Relaxed structures from a DFT study of Mo on Zr's site in ZrO2 (P42/nmc)

They can include metastable forms and reference structures, such as a clean host or a free molecule. Learned potentials proposed many of the starting structures, and made any amorphous part.

A periodic cell (MoO96Zr47, charge -2), relaxed in r2SCAN:
144
Lattice="0 -7.2017 10.4544 7.2017 -10.8025 0 7.2017 10.8025 0" pbc="T T T"
O 0.879 0.897 0.225
O 4.519 0.896 0.212
O 4.497 -6.293 0.279
O 8.097 -6.313 0.289
O 4.503 -2.689 0.28
O 8.109 -2.708 0.264
O 11.687 -2.708 0.262
O 8.114 0.901 0.278
O 11.683 0.9 0.278
O 4.503 4.497 0.28
O 8.104 4.514 0.277
O 8.101 8.119 0.285
Zr 8.134 -8.145 1.332
Zr 4.499 -4.485 1.307
Zr 8.108 -4.516 1.315
Zr 11.698 -4.514 1.315
Zr 0.93 -0.86 1.331
Zr 4.474 -0.863 1.326
Zr 8.105 -0.901 1.31
Zr 11.701 -0.9 1.31
Zr 4.479 2.659 1.319
Zr 8.104 2.709 1.305
Zr 11.704 2.705 1.308
Zr 8.106 6.32 1.306
O 6.309 -8.086 2.325
O 2.701 -4.516 2.328
O 6.3 -4.5 2.325
O 9.903 -4.481 2.342
O 6.293 -0.922 2.321
O 9.902 -0.897 2.337
O 13.514 -0.91 2.32
O 6.299 2.726 2.319
O 9.903 2.698 2.331
O 6.305 6.309 2.321
O 9.909 -8.011 2.377
O 2.704 -0.972 2.389
O 4.519 0.914 2.749
O 8.108 -9.889 2.784
O 4.497 -6.304 2.888
O 8.096 -6.266 2.91
O 0.898 -2.726 2.912
O 4.506 -2.736 2.905
O 8.107 -2.701 2.884
O 11.701 -2.696 2.884
O 8.095 0.896 2.889
O 11.71 0.897 2.89
O 4.508 4.539 2.902
O 8.108 4.502 2.887
Zr 6.368 -9.905 3.877
Zr 9.903 -6.359 3.934
Zr 2.701 -6.28 3.922
Zr 6.295 -6.305 3.923
Zr 2.705 -2.653 3.935
Zr 6.306 -2.701 3.924
Zr 9.902 -2.73 3.925
Zr 13.501 -2.704 3.928
Zr 6.241 0.897 3.874
Zr 9.904 0.895 3.925
Zr 6.307 4.496 3.918
Mo 2.734 0.873 4.018
O 6.224 -11.706 4.923
O 6.231 -8.103 4.927
O 6.301 -4.504 4.949
O 13.497 -4.508 4.946
O 6.385 -0.904 4.921
O 9.905 -0.924 4.931
O 6.385 2.702 4.919
O 9.902 2.72 4.935
O 2.7 -4.467 4.962
O 9.904 -4.538 4.961
O 9.882 -8.057 5.082
O 2.677 -0.979 5.11
O 4.651 0.896 5.45
O 4.428 -9.904 5.529
O 7.974 -9.907 5.452
O 4.479 -6.283 5.499
O 8.044 -6.315 5.512
O 11.756 -6.322 5.504
O 0.823 -2.695 5.521
O 4.566 -2.689 5.51
O 8.125 -2.723 5.505
O 11.681 -2.722 5.507
O 8.177 0.898 5.529
O 8.125 4.52 5.501
Zr 8.129 -11.675 6.524
Zr 4.501 -8.1 6.516
Zr 8.133 -8.135 6.516
Zr 11.651 -8.137 6.509
Zr 0.892 -4.489 6.534
Zr 4.5 -4.487 6.53
Zr 8.1 -4.519 6.531
Zr 11.698 -4.522 6.528
Zr 4.449 -0.87 6.518
Zr 8.088 -0.905 6.519
Zr 11.701 -0.904 6.52
Zr 8.088 2.702 6.514
O 6.297 -11.707 7.55
O 6.3 -8.101 7.546
O 6.286 -0.906 7.544
O 6.286 2.701 7.539
O 9.892 -11.717 7.64
O 2.695 -8.099 7.573
O 9.895 -8.094 7.627
O 2.695 -4.511 7.577
O 6.296 -4.5 7.559
O 9.899 -4.495 7.564
O 13.497 -4.504 7.56
O 9.896 -0.899 7.559
O 8.102 -13.524 8.134
O 4.499 -9.899 8.13
O 8.108 -9.904 8.086
O 0.889 -6.303 8.101
O 4.499 -6.3 8.095
O 8.105 -6.285 8.118
O 11.687 -6.288 8.115
O 4.487 -2.723 8.125
O 8.095 -2.704 8.12
O 11.699 -2.707 8.12
O 4.476 0.898 8.082
O 8.089 0.902 8.13
Zr 6.296 -13.507 9.149
Zr 2.693 -9.893 9.149
Zr 6.299 -9.9 9.139
Zr 2.696 -6.306 9.12
Zr 6.298 -6.304 9.132
Zr 13.491 -6.304 9.131
Zr 6.293 -2.699 9.143
Zr 9.897 -2.693 9.141
Zr 6.284 0.905 9.133
Zr 9.893 -9.909 9.168
Zr 9.896 -6.305 9.159
Zr 2.694 -2.704 9.171
O 6.271 -15.31 10.167
O 6.301 -11.7 10.166
O 9.896 -11.713 10.206
O 2.7 -8.086 10.205
O 6.331 -8.102 10.159
O 9.898 -8.106 10.198
O 13.464 -8.103 10.156
O 2.698 -4.525 10.206
O 6.326 -4.503 10.162
O 9.899 -4.491 10.173
O 6.299 -0.893 10.163
O 9.9 -0.888 10.168

A periodic cell (MoO96Zr47, charge +1, atomic moments summing to 0.9 μB), relaxed in r2SCAN:
144
Lattice="0 -7.2017 10.4544 7.2017 -10.8025 0 7.2017 10.8025 0" pbc="T T T"
O 8.105 -6.292 0.242
O 4.489 -2.719 0.246
O 4.494 4.519 0.232
O 8.101 8.076 0.237
O 4.505 -6.322 0.26
O 8.086 -2.695 0.264
O 11.711 -2.69 0.264
O 0.912 0.896 0.304
O 4.482 0.899 0.303
O 8.082 0.893 0.256
O 11.714 0.894 0.257
O 8.089 4.477 0.261
Zr 8.125 -8.08 1.284
Zr 4.506 -4.518 1.287
Zr 8.088 -4.499 1.283
Zr 11.709 -4.489 1.284
Zr 0.912 -0.946 1.26
Zr 4.471 -0.927 1.284
Zr 8.079 -0.897 1.303
Zr 11.719 -0.89 1.305
Zr 4.483 2.742 1.254
Zr 8.084 2.675 1.304
Zr 11.716 2.682 1.306
Zr 8.091 6.278 1.287
O 6.334 -8.173 2.342
O 9.921 -7.952 2.283
O 2.696 -4.503 2.333
O 6.298 -4.502 2.329
O 9.9 -4.507 2.324
O 2.677 -1.031 2.297
O 9.899 -0.891 2.314
O 6.26 -0.834 2.346
O 13.553 -0.813 2.349
O 6.248 2.61 2.345
O 9.898 2.685 2.322
O 6.298 6.3 2.325
O 4.509 -6.331 2.868
O 8.075 -6.28 2.863
O 0.869 -2.739 2.86
O 4.516 -2.726 2.861
O 8.086 -2.675 2.867
O 11.716 -2.671 2.865
O 8.095 0.898 2.878
O 11.703 0.896 2.878
O 4.527 4.534 2.862
O 8.082 4.465 2.866
O 8.27 -9.834 2.973
O 4.327 0.841 2.973
Zr 6.309 -9.908 3.933
Zr 2.7 -6.32 3.91
Zr 6.3 -6.305 3.909
Zr 9.903 -6.285 3.856
Zr 2.694 -2.73 3.857
Zr 6.297 -2.706 3.908
Zr 9.897 -2.692 3.903
Zr 13.498 -2.713 3.912
Zr 6.291 0.897 3.932
Zr 9.9 0.896 3.889
Zr 6.301 4.498 3.908
Mo 2.699 0.89 3.979
O 9.83 -8.234 4.838
O 2.738 -0.786 4.85
O 2.695 -4.52 4.923
O 6.294 -4.506 4.947
O 9.89 -4.489 4.919
O 9.897 -0.895 4.944
O 9.894 2.684 4.945
O 6.289 -11.73 4.957
O 6.303 -8.092 4.957
O 13.489 -4.512 4.952
O 6.282 -0.916 4.957
O 6.291 2.716 4.961
O 4.529 -9.907 5.473
O 8.046 -9.928 5.506
O 4.485 -6.305 5.488
O 8.152 -6.325 5.475
O 11.6 -6.342 5.471
O 0.962 -2.679 5.467
O 4.436 -2.686 5.469
O 8.097 -2.705 5.481
O 11.685 -2.714 5.483
O 4.521 0.913 5.5
O 8.059 0.897 5.472
O 8.105 4.501 5.489
Zr 4.491 -8.106 6.519
Zr 8.063 -8.113 6.535
Zr 0.904 -4.496 6.518
Zr 4.49 -4.495 6.513
Zr 8.1 -4.513 6.51
Zr 11.686 -4.519 6.514
Zr 4.525 -0.9 6.536
Zr 8.105 -0.906 6.517
Zr 11.69 -0.91 6.512
Zr 8.109 2.697 6.519
Zr 8.052 -11.709 6.553
Zr 11.74 -8.109 6.557
O 9.894 -11.698 7.511
O 2.698 -8.101 7.55
O 9.896 -8.124 7.509
O 2.696 -4.488 7.542
O 6.297 -4.503 7.548
O 9.894 -4.529 7.549
O 13.496 -4.511 7.547
O 6.277 -11.716 7.574
O 6.282 -8.105 7.573
O 6.311 -0.904 7.567
O 9.898 -0.905 7.553
O 6.314 2.698 7.577
O 8.086 -13.5 8.088
O 4.493 -9.909 8.088
O 8.084 -9.909 8.111
O 0.9 -6.296 8.114
O 4.494 -6.296 8.114
O 8.087 -6.322 8.097
O 11.707 -6.321 8.1
O 4.504 -2.691 8.083
O 8.105 -2.714 8.092
O 11.689 -2.724 8.095
O 4.506 0.896 8.108
O 8.103 0.896 8.087
Zr 6.283 -13.514 9.135
Zr 2.7 -9.928 9.123
Zr 6.282 -9.905 9.148
Zr 9.894 -9.893 9.126
Zr 2.698 -6.308 9.137
Zr 6.293 -6.308 9.144
Zr 9.893 -6.305 9.126
Zr 13.505 -6.302 9.148
Zr 2.695 -2.689 9.112
Zr 6.307 -2.708 9.124
Zr 9.897 -2.722 9.137
Zr 6.309 0.892 9.141
O 9.899 -11.691 10.149
O 2.7 -4.494 10.142
O 6.311 -15.306 10.175
O 6.291 -11.711 10.178
O 2.696 -8.115 10.152
O 6.279 -8.109 10.183
O 9.898 -8.101 10.155
O 13.517 -8.11 10.18
O 6.284 -4.502 10.17
O 9.896 -4.52 10.17
O 6.303 -0.909 10.174
O 9.898 -0.923 10.169

A periodic cell (MoO40Zr19, charge -2, atomic moments summing to 2.1 μB), relaxed in r2SCAN:
60
Lattice="3.6008 7.2017 -5.2272 3.6008 7.2017 5.2272 7.2017 -3.6008 -5.2272" pbc="T T T"
O 9.84 2.317 -8.341
O 8.18 4.444 -7.611
Zr 6.329 4.488 -6.563
Zr 9.914 4.707 -6.403
O 9.764 2.717 -5.675
O 6.445 2.718 -5.556
O 13.59 9.848 -5.636
O 6.256 6.254 -5.5
O 9.746 6.509 -5.38
O 8.09 0.846 -4.964
O 4.52 4.393 -4.986
O 8.116 4.58 -4.958
O 11.79 8.05 -5.023
O 7.838 8.15 -4.73
Zr 8.137 2.708 -4.012
Zr 4.461 6.251 -3.99
Zr 8.116 10.016 -3.963
Zr 8.105 -0.926 -3.901
Zr 11.694 6.296 -3.861
Zr 11.648 9.869 -3.939
Zr 4.507 2.652 -3.844
Zr 8.102 6.336 -3.832
O 9.937 2.942 -3.063
O 6.373 2.657 -2.911
O 6.243 6.278 -2.865
O 6.344 9.839 -2.868
O 9.877 9.931 -2.904
O 6.33 -0.823 -2.79
O 2.689 2.717 -2.844
O 9.918 6.227 -2.821
O 8.257 1.028 -2.439
O 4.228 7.816 -2.447
O 11.614 8.04 -2.372
O 8.075 11.725 -2.373
O 4.539 4.426 -2.339
O 8.068 4.544 -2.326
O 4.53 0.965 -2.168
O 8.147 7.974 -2.137
Mo 6.172 8.111 -1.591
Zr 6.483 0.958 -1.408
Zr 9.924 4.414 -1.389
Zr 2.655 4.539 -1.396
Zr 6.293 4.631 -1.276
Zr 2.746 0.936 -1.18
Zr 9.884 8.01 -1.18
Zr 6.324 11.419 -1.211
O 6.266 2.679 -0.267
O 2.721 2.786 -0.244
O 9.964 6.155 -0.2
O 6.317 6.439 -0.244
O 6.504 9.662 -0.167
O 4.55 4.601 0.243
O 1.004 0.891 0.282
O 8.05 4.468 0.252
O 4.241 8.147 0.356
O 8.516 8.051 0.526
Zr 8.15 6.248 1.319
Zr 4.584 6.379 1.327
O 6.37 6.263 2.363
O 4.591 8.098 2.909

A periodic cell (MoO96Zr47, charge -2, atomic moments summing to 2 μB), relaxed in r2SCAN:
144
Lattice="0 -7.2017 10.4544 7.2017 -10.8025 0 7.2017 10.8025 0" pbc="T T T"
O 0.896 0.915 0.22
O 4.502 -6.297 0.275
O 8.068 -6.32 0.254
O 4.496 -2.684 0.276
O 8.088 -2.679 0.278
O 11.663 -2.704 0.277
O 4.492 0.907 0.28
O 8.09 0.915 0.27
O 11.679 0.896 0.269
O 4.488 4.519 0.265
O 8.095 4.507 0.263
O 8.097 8.088 0.25
Zr 8.055 -8.11 1.309
Zr 4.484 -4.496 1.3
Zr 8.104 -4.506 1.299
Zr 11.684 -4.492 1.329
Zr 0.856 -0.886 1.278
Zr 4.517 -0.881 1.313
Zr 8.114 -0.888 1.317
Zr 11.675 -0.901 1.31
Zr 4.541 2.72 1.295
Zr 8.128 2.714 1.317
Zr 11.696 2.698 1.295
Zr 8.11 6.306 1.309
O 9.892 -8.124 2.306
O 2.703 -4.54 2.312
O 6.275 -4.453 2.32
O 9.893 -4.449 2.308
O 13.458 -1.125 2.251
O 6.312 -0.919 2.332
O 9.9 -0.921 2.343
O 2.689 -0.841 2.326
O 6.327 2.728 2.313
O 9.923 2.703 2.331
O 6.303 6.284 2.327
O 6.279 -8.051 2.365
O 7.896 -10.061 2.773
O 8.092 -6.189 2.823
O 4.507 -6.267 2.896
O 11.681 -2.774 2.909
O 0.937 -2.711 2.878
O 4.47 -2.657 2.886
O 8.096 -2.713 2.893
O 4.583 0.923 2.908
O 8.13 0.902 2.879
O 11.722 0.865 2.874
O 4.48 4.468 2.876
O 8.112 4.504 2.882
Mo 2.638 0.951 3.624
Zr 6.321 -6.28 3.883
Zr 2.702 -6.226 3.939
Zr 9.893 -2.786 3.938
Zr 6.293 -2.702 3.888
Zr 13.501 -2.67 3.881
Zr 9.92 0.894 3.936
Zr 6.286 4.526 3.892
Zr 6.291 -9.804 3.983
Zr 9.842 -6.5 3.958
Zr 2.691 -2.543 3.958
Zr 6.326 0.906 3.952
O 6.179 -11.698 4.891
O 9.907 -4.593 4.943
O 6.309 -4.497 4.949
O 13.539 -4.483 4.943
O 2.679 -4.391 4.928
O 6.436 -0.946 4.93
O 9.916 -0.925 4.938
O 6.453 2.749 4.911
O 9.904 2.724 4.927
O 10.082 -8.261 5.04
O 6.125 -8.012 4.986
O 2.713 -0.739 4.966
O 4.445 -9.882 5.525
O 8.125 -6.353 5.478
O 11.775 -6.328 5.493
O 4.394 -6.228 5.526
O 8.176 -2.743 5.515
O 11.669 -2.735 5.509
O 0.896 -2.611 5.485
O 4.509 -2.642 5.487
O 8.17 0.9 5.511
O 8.185 4.56 5.502
O 7.833 -9.874 5.569
O 4.875 0.9 5.619
Zr 8.124 -11.644 6.544
Zr 4.494 -8.056 6.533
Zr 8.114 -8.123 6.55
Zr 11.698 -8.123 6.542
Zr 8.13 -4.53 6.522
Zr 11.712 -4.533 6.509
Zr 0.912 -4.446 6.503
Zr 4.507 -4.447 6.527
Zr 4.516 -0.851 6.537
Zr 8.122 -0.913 6.508
Zr 11.709 -0.911 6.495
Zr 8.113 2.73 6.488
O 6.298 -11.69 7.542
O 6.312 -4.492 7.547
O 9.921 -11.674 7.574
O 2.689 -8.075 7.571
O 6.308 -8.079 7.582
O 9.901 -8.082 7.607
O 2.71 -4.451 7.553
O 9.92 -4.503 7.563
O 13.513 -4.479 7.555
O 6.325 -0.908 7.568
O 9.917 -0.897 7.561
O 6.342 2.737 7.557
O 8.109 -13.477 8.103
O 4.505 -9.872 8.121
O 8.116 -9.898 8.132
O 4.504 -6.283 8.121
O 8.112 -6.271 8.11
O 11.71 -6.29 8.111
O 0.917 -6.245 8.088
O 4.512 -2.691 8.114
O 8.117 -2.71 8.112
O 11.712 -2.693 8.117
O 4.504 0.925 8.148
O 8.113 0.897 8.1
Zr 6.313 -13.5 9.137
Zr 2.706 -9.892 9.132
Zr 6.297 -9.884 9.15
Zr 2.696 -6.299 9.145
Zr 6.306 -6.293 9.14
Zr 9.914 -6.297 9.147
Zr 13.53 -6.297 9.113
Zr 2.71 -2.711 9.142
Zr 6.318 -2.679 9.136
Zr 9.919 -2.687 9.133
Zr 6.334 0.903 9.134
Zr 9.908 -9.9 9.182
O 6.276 -15.311 10.183
O 6.297 -11.695 10.156
O 9.858 -11.713 10.176
O 2.687 -8.095 10.174
O 6.285 -8.085 10.182
O 9.882 -8.088 10.194
O 13.514 -8.09 10.151
O 2.713 -4.495 10.166
O 6.273 -4.487 10.164
O 9.906 -4.489 10.175
O 6.292 -0.886 10.17
O 9.911 -0.893 10.165

A periodic cell (MoO40Zr19, charge +2), relaxed in HSE06:
60
Lattice="3.6008 7.2017 -5.2272 3.6008 7.2017 5.2272 7.2017 -3.6008 -5.2272" pbc="T T T"
O 9.964 2.822 -8.101
O 8.066 4.448 -7.59
Zr 6.29 4.467 -6.593
Zr 9.867 4.483 -6.46
O 6.279 6.233 -5.558
O 9.894 2.642 -5.47
O 6.317 2.758 -5.469
O 13.456 9.938 -5.482
O 9.869 6.334 -5.442
O 8.009 0.909 -4.994
O 4.325 4.421 -5.026
O 8.199 4.49 -4.993
O 11.829 8.039 -4.973
O 8.013 8.118 -4.869
Zr 8.132 -0.869 -3.96
Zr 4.5 6.197 -3.992
Zr 8.075 6.267 -3.959
Zr 8.105 10.004 -3.993
Zr 4.536 2.67 -3.886
Zr 8.103 2.699 -3.923
Zr 11.6 6.303 -3.853
Zr 11.703 9.9 -3.923
O 2.684 2.608 -2.974
O 6.287 6.128 -2.957
O 6.319 10.076 -2.96
O 9.894 2.604 -2.851
O 6.313 2.793 -2.851
O 9.842 9.776 -2.872
O 6.381 -1.081 -2.82
O 9.825 6.479 -2.819
O 8.045 0.91 -2.375
O 4.469 4.463 -2.404
O 8.162 4.487 -2.376
O 11.743 8.15 -2.363
O 8.139 11.737 -2.403
O 4.568 0.871 -2.285
O 4.755 8.111 -2.203
O 7.851 8.092 -2.199
Zr 2.717 4.532 -1.365
Zr 6.32 4.463 -1.384
Zr 6.287 11.737 -1.386
Zr 2.704 0.9 -1.307
Zr 6.334 0.886 -1.251
Zr 9.872 4.512 -1.252
Mo 6.302 8.1 -1.309
Zr 9.941 8.118 -1.232
O 6.298 6.552 -0.414
O 6.317 9.648 -0.417
O 6.355 2.662 -0.255
O 2.73 2.765 -0.333
O 9.943 6.265 -0.215
O 4.682 4.579 0.202
O 7.98 4.561 0.255
O 4.333 8.116 0.339
O 8.283 8.084 0.343
O 0.994 0.881 0.355
Zr 4.468 6.328 1.34
Zr 8.206 6.298 1.375
O 6.319 6.39 2.255
O 4.438 8.125 2.941

A periodic cell (MoO40Zr19, charge +1, net moment 1 μB), relaxed in HSE06:
60
Lattice="3.6008 7.2017 -5.2272 3.6008 7.2017 5.2272 7.2017 -3.6008 -5.2272" pbc="T T T"
O 9.943 2.804 -8.115
O 8.079 4.465 -7.574
Zr 6.304 4.489 -6.572
Zr 9.903 4.495 -6.491
O 9.902 2.659 -5.49
O 6.316 2.751 -5.49
O 6.297 6.26 -5.546
O 9.883 6.34 -5.474
O 13.466 9.934 -5.494
O 8.025 0.909 -4.97
O 4.376 4.462 -4.989
O 8.189 4.501 -4.972
O 11.813 8.06 -4.958
O 8.033 8.12 -4.897
Zr 4.509 6.247 -3.956
Zr 8.103 9.966 -3.955
Zr 8.121 -0.879 -3.95
Zr 4.518 2.688 -3.906
Zr 8.105 2.707 -3.918
Zr 8.084 6.286 -3.946
Zr 11.642 6.304 -3.878
Zr 11.705 9.905 -3.922
O 6.355 -1.036 -2.854
O 2.692 2.632 -2.946
O 9.904 2.623 -2.874
O 6.306 2.785 -2.874
O 6.299 6.162 -2.944
O 9.855 6.441 -2.856
O 9.866 9.803 -2.886
O 6.307 10.039 -2.94
O 8.062 0.914 -2.355
O 4.472 4.484 -2.369
O 8.152 4.493 -2.354
O 8.137 11.725 -2.372
O 4.552 0.887 -2.299
O 11.732 8.143 -2.348
O 4.674 8.089 -2.231
O 7.934 8.111 -2.226
Zr 6.314 4.506 -1.355
Zr 6.3 11.713 -1.353
Zr 2.702 0.904 -1.311
Zr 6.325 0.907 -1.274
Zr 2.703 4.523 -1.344
Zr 9.888 4.501 -1.275
Mo 6.303 8.106 -1.31
Zr 9.907 8.114 -1.262
O 6.283 6.477 -0.39
O 6.338 9.736 -0.391
O 6.347 2.677 -0.269
O 2.717 2.751 -0.313
O 9.929 6.271 -0.249
O 4.637 4.548 0.238
O 0.976 0.89 0.328
O 8 4.547 0.269
O 4.367 8.122 0.324
O 8.254 8.092 0.33
Zr 4.49 6.326 1.322
Zr 8.169 6.305 1.347
O 6.317 6.376 2.278
O 4.457 8.119 2.924

A periodic cell (MoO40Zr19, net moment 2 μB), relaxed in HSE06:
60
Lattice="3.6008 7.2017 -5.2272 3.6008 7.2017 5.2272 7.2017 -3.6008 -5.2272" pbc="T T T"
O 9.919 2.75 -8.129
O 8.095 4.479 -7.557
Zr 6.317 4.498 -6.545
Zr 9.935 4.498 -6.54
O 6.305 2.717 -5.514
O 9.906 2.681 -5.514
O 6.295 6.286 -5.507
O 9.906 6.313 -5.519
O 13.484 9.912 -5.515
O 8.076 0.896 -4.945
O 4.44 4.491 -4.94
O 8.131 4.502 -4.945
O 8.081 8.104 -4.945
O 11.755 8.087 -4.943
Zr 8.11 -0.903 -3.918
Zr 4.5 2.691 -3.928
Zr 8.104 2.699 -3.92
Zr 4.514 6.296 -3.914
Zr 8.094 6.3 -3.918
Zr 11.699 6.29 -3.929
Zr 8.093 9.904 -3.911
Zr 11.706 9.9 -3.921
O 6.311 -0.965 -2.904
O 2.7 2.676 -2.901
O 6.299 2.728 -2.9
O 9.909 2.67 -2.901
O 6.304 6.244 -2.882
O 9.893 6.363 -2.905
O 9.891 9.85 -2.902
O 6.301 9.958 -2.882
O 4.518 0.889 -2.337
O 8.085 0.902 -2.331
O 4.489 4.499 -2.325
O 8.124 4.496 -2.331
O 4.582 8.097 -2.325
O 8.025 8.105 -2.326
O 11.715 8.12 -2.33
O 8.12 11.702 -2.325
Zr 2.701 0.897 -1.311
Zr 6.308 0.908 -1.3
Zr 2.69 4.503 -1.318
Zr 6.307 4.529 -1.307
Zr 9.903 4.488 -1.302
Mo 6.304 8.099 -1.304
Zr 9.875 8.101 -1.314
Zr 6.303 11.674 -1.308
O 2.712 2.712 -0.28
O 6.326 2.688 -0.288
O 9.905 6.286 -0.292
O 6.307 6.376 -0.292
O 6.302 9.825 -0.293
O 0.923 0.897 0.284
O 4.565 4.507 0.286
O 8.053 4.512 0.285
O 4.453 8.1 0.263
O 8.155 8.101 0.263
Zr 4.505 6.307 1.301
Zr 8.108 6.309 1.297
O 6.307 6.323 2.325
O 4.489 8.111 2.89

A periodic cell (MoO40Zr19, charge -1, net moment 1 μB), relaxed in HSE06:
60
Lattice="3.6008 7.2017 -5.2272 3.6008 7.2017 5.2272 7.2017 -3.6008 -5.2272" pbc="T T T"
O 9.909 2.71 -8.136
O 8.107 4.492 -7.551
Zr 9.947 4.509 -6.555
Zr 6.324 4.504 -6.524
O 6.318 2.706 -5.533
O 9.891 2.693 -5.533
O 6.302 6.304 -5.49
O 9.896 6.319 -5.544
O 13.499 9.897 -5.52
O 8.09 8.107 -4.97
O 8.107 0.892 -4.927
O 4.49 4.499 -4.919
O 8.1 4.506 -4.927
O 11.709 8.099 -4.934
Zr 8.116 -0.918 -3.912
Zr 4.485 2.687 -3.936
Zr 8.104 2.699 -3.923
Zr 4.521 6.318 -3.897
Zr 8.092 6.316 -3.911
Zr 11.721 6.282 -3.944
Zr 8.086 9.883 -3.897
Zr 11.705 9.901 -3.921
O 6.303 -0.909 -2.925
O 2.697 2.685 -2.874
O 6.294 2.697 -2.92
O 9.914 2.701 -2.92
O 6.303 6.223 -2.863
O 9.905 6.305 -2.926
O 9.899 9.889 -2.908
O 6.303 9.977 -2.863
O 4.499 0.898 -2.355
O 4.519 8.116 -2.392
O 8.09 8.083 -2.392
O 8.097 0.915 -2.313
O 4.484 4.491 -2.3
O 8.112 4.483 -2.313
O 11.703 8.107 -2.324
O 8.123 11.71 -2.3
Zr 2.703 0.899 -1.309
Zr 6.299 0.92 -1.32
Zr 2.683 4.496 -1.296
Zr 6.298 4.541 -1.291
Zr 9.91 4.477 -1.321
Mo 6.304 8.1 -1.307
Zr 9.863 8.092 -1.327
Zr 6.31 11.66 -1.291
O 2.704 2.695 -0.263
O 6.31 2.702 -0.293
O 9.914 6.28 -0.317
O 6.325 6.313 -0.226
O 6.284 9.887 -0.226
O 4.428 8.097 0.245
O 8.18 8.104 0.245
O 0.915 0.893 0.257
O 4.516 4.5 0.308
O 8.099 4.501 0.293
Zr 4.522 6.312 1.291
Zr 8.088 6.317 1.283
O 6.309 6.313 2.353
O 4.509 8.1 2.872

A periodic cell (MoO40Zr19, charge -2, net moment 2 μB), relaxed in HSE06:
60
Lattice="3.6008 7.2017 -5.2272 3.6008 7.2017 5.2272 7.2017 -3.6008 -5.2272" pbc="T T T"
O 9.854 2.373 -8.333
O 8.171 4.453 -7.592
Zr 6.311 4.48 -6.556
Zr 9.896 4.707 -6.413
O 9.727 2.719 -5.689
O 13.634 9.848 -5.656
O 6.429 2.704 -5.552
O 6.223 6.253 -5.527
O 9.691 6.491 -5.388
O 8.069 0.832 -4.95
O 4.513 4.385 -4.96
O 11.781 8.081 -5.006
O 8.086 4.574 -4.942
O 7.807 8.146 -4.705
Zr 8.141 2.699 -4.018
Zr 4.461 6.261 -4
Zr 8.088 10.017 -3.958
Zr 8.091 -0.957 -3.884
Zr 11.743 6.282 -3.909
Zr 11.63 9.869 -3.91
Zr 4.515 2.637 -3.829
Zr 8.14 6.328 -3.817
O 9.948 2.969 -3.086
O 6.378 2.704 -2.896
O 9.971 6.174 -2.855
O 6.24 6.313 -2.884
O 9.86 9.974 -2.91
O 6.303 -0.799 -2.822
O 2.693 2.754 -2.846
O 6.308 9.805 -2.838
O 8.286 1.075 -2.446
O 4.261 7.94 -2.446
O 11.614 8.067 -2.367
O 8.046 11.71 -2.355
O 4.538 4.45 -2.318
O 8.081 4.573 -2.301
O 4.53 1.014 -2.151
O 8.202 7.928 -2.155
Mo 6.24 8.041 -1.599
Zr 6.512 0.922 -1.413
Zr 9.963 4.419 -1.419
Zr 2.659 4.543 -1.401
Zr 6.302 4.551 -1.278
Zr 2.769 0.934 -1.16
Zr 9.919 8.006 -1.155
Zr 6.313 11.441 -1.192
O 6.246 2.664 -0.264
O 6.355 6.397 -0.26
O 2.725 2.797 -0.236
O 9.947 6.152 -0.217
O 6.415 9.67 -0.158
O 0.995 0.901 0.276
O 8.057 4.433 0.267
O 4.539 4.601 0.262
O 4.24 8.131 0.334
O 8.469 8.052 0.525
Zr 8.129 6.217 1.281
Zr 4.595 6.381 1.327
O 6.377 6.233 2.344
O 4.635 8.073 2.893

A periodic cell (MoO40Zr19, charge -2), relaxed in HSE06:
60
Lattice="3.6008 7.2017 -5.2272 3.6008 7.2017 5.2272 7.2017 -3.6008 -5.2272" pbc="T T T"
O 9.848 2.345 -8.282
O 8.175 4.453 -7.575
Zr 6.354 4.472 -6.537
Zr 9.871 4.6 -6.401
O 6.468 2.678 -5.58
O 9.814 2.662 -5.634
O 13.56 9.898 -5.583
O 6.348 6.26 -5.484
O 9.857 6.393 -5.457
O 11.74 8.076 -4.968
O 8.117 0.755 -4.918
O 4.56 4.428 -4.925
O 8.151 4.513 -4.917
O 8.049 8.088 -4.896
Zr 8.127 2.585 -3.995
Zr 4.453 6.272 -3.96
Zr 8.136 9.884 -3.97
Zr 8.04 6.296 -3.858
Zr 11.687 6.295 -3.912
Zr 11.658 9.881 -3.933
Zr 4.486 2.666 -3.827
Zr 8.208 -1.072 -3.744
O 9.925 2.874 -3.037
O 6.359 2.616 -2.948
O 9.885 6.237 -2.89
O 6.222 6.257 -2.858
O 9.887 9.97 -2.912
O 6.337 -0.816 -2.824
O 2.662 2.714 -2.843
O 6.42 10.074 -2.825
O 4.229 7.884 -2.502
O 4.511 0.981 -2.262
O 8.2 0.989 -2.313
O 4.515 4.384 -2.264
O 8.053 4.569 -2.285
O 11.595 8.019 -2.327
O 8.063 8.093 -2.316
O 8.146 11.869 -2.261
Mo 6.096 8.245 -1.559
Zr 6.379 0.955 -1.368
Zr 9.901 4.447 -1.421
Zr 2.616 4.463 -1.355
Zr 2.728 0.888 -1.242
Zr 6.277 4.651 -1.228
Zr 9.817 7.999 -1.234
Zr 6.371 11.571 -1.222
O 6.288 2.694 -0.287
O 9.841 6.175 -0.279
O 2.8 2.696 -0.237
O 6.308 6.429 -0.234
O 6.401 9.824 -0.165
O 1.007 0.872 0.224
O 4.38 8.135 0.223
O 4.586 4.55 0.346
O 8.022 4.479 0.309
O 8.385 8.1 0.407
Zr 8.169 6.298 1.287
Zr 4.615 6.352 1.323
O 6.396 6.33 2.363
O 4.558 8.099 2.857
